Relaxed structures: As2S3

One point defect at a time was put into As2S3: As vacancy (3-fold site); As vacancy (6-fold site); S vacancy (site 3 of 3). The perfect cell has 30 atoms. Its lattice was held, and the atoms relaxed.

A neutral As vacancy (3-fold site) in As2S3 (C2/m), 30-atom cell, relaxed in PBE+D3(BJ) (VASP):
29
Lattice="6.4244 -5.3634 -0.1341 6.4244 5.3634 -0.1341 -0.7334 0 8.9313" pbc="T T T"
S 4.795 3.576 0.031
S 4.707 -3.556 0.257
S 4.707 -0.019 0.257
As 8.876 -1.788 0.924
As 8.921 1.733 1.037
As 2.497 0.055 1.171
S 6.722 -1.788 2.356
S 6.649 1.767 2.447
S 0.224 0.021 2.581
S 9.691 0.03 2.787
S 3.167 -1.788 2.933
S 3.267 1.757 2.921
As 7.619 -3.577 3.723
As 7.619 0.001 3.723
As 7.542 3.576 3.786
As 4.621 -3.589 5.02
As 4.621 0.013 5.02
S 8.876 1.792 5.695
S 8.827 -1.788 5.811
S 2.452 -0.004 5.829
S 11.81 0.079 6.165
S 5.385 1.709 6.299
S 5.404 -1.788 6.392
As 9.706 -0.12 7.255
As 3.282 1.908 7.389
As 3.231 -1.788 7.769
S 7.318 -3.546 8.504
S 7.318 -0.029 8.504
S 7.35 3.576 8.495

A neutral As vacancy (6-fold site) in As2S3 (C2/m), 30-atom cell, relaxed in PBE+D3(BJ) (VASP):
29
Lattice="6.4244 -5.3634 -0.1341 6.4244 5.3634 -0.1341 -0.7334 0 8.9313" pbc="T T T"
S 4.881 0 0.057
S 4.732 -3.434 0.172
S 4.732 3.434 0.172
As 8.967 -1.7 0.81
As 8.967 1.7 0.81
As 2.301 0 1.221
S 0.348 0 2.489
S 6.697 -1.731 2.59
S 6.697 1.731 2.59
S 9.815 0 2.701
S 3.278 -1.769 3.028
S 3.278 1.769 3.028
As 7.764 0 3.759
As 7.653 -3.459 3.955
As 7.653 3.459 3.955
As 4.231 0 4.557
As 4.507 -3.645 4.996
As 4.507 3.645 4.996
S 8.771 -1.845 5.685
S 8.771 1.845 5.685
S 2.347 0 5.8
S 11.741 0 6.196
S 5.341 -1.885 6.282
S 5.341 1.885 6.282
As 3.341 -1.781 7.655
As 3.341 1.781 7.655
S 7.437 0 8.381
S 7.325 -3.559 8.473
S 7.325 3.559 8.473

A neutral S vacancy (site 3 of 3) in As2S3 (C2/m), 30-atom cell, relaxed in PBE+D3(BJ) (VASP):
29
Lattice="6.4244 -5.3634 -0.1341 6.4244 5.3634 -0.1341 -0.7334 0 8.9313" pbc="T T T"
S 4.706 0 0.202
S 4.752 -3.609 0.26
S 4.752 3.609 0.26
As 9.006 -1.741 0.989
As 9.006 1.741 0.989
As 2.467 0 1.15
S 6.631 -1.761 2.5
S 6.631 1.761 2.5
S 0.192 0 2.581
S 3.187 -1.809 2.89
S 9.719 0 2.879
S 3.187 1.809 2.89
As 7.534 -3.553 3.765
As 7.593 0 3.811
As 7.534 3.553 3.765
As 4.535 -3.614 4.887
As 4.594 0 4.898
As 4.535 3.614 4.887
S 8.869 -1.813 5.689
S 8.869 1.813 5.689
S 2.463 0 5.873
S 11.891 0 6.033
S 5.503 -1.757 6.194
S 5.503 1.757 6.194
As 3.191 -1.768 7.558
As 3.191 1.768 7.558
As 9.466 0 7.785
S 7.42 -3.515 8.412
S 7.42 3.515 8.412
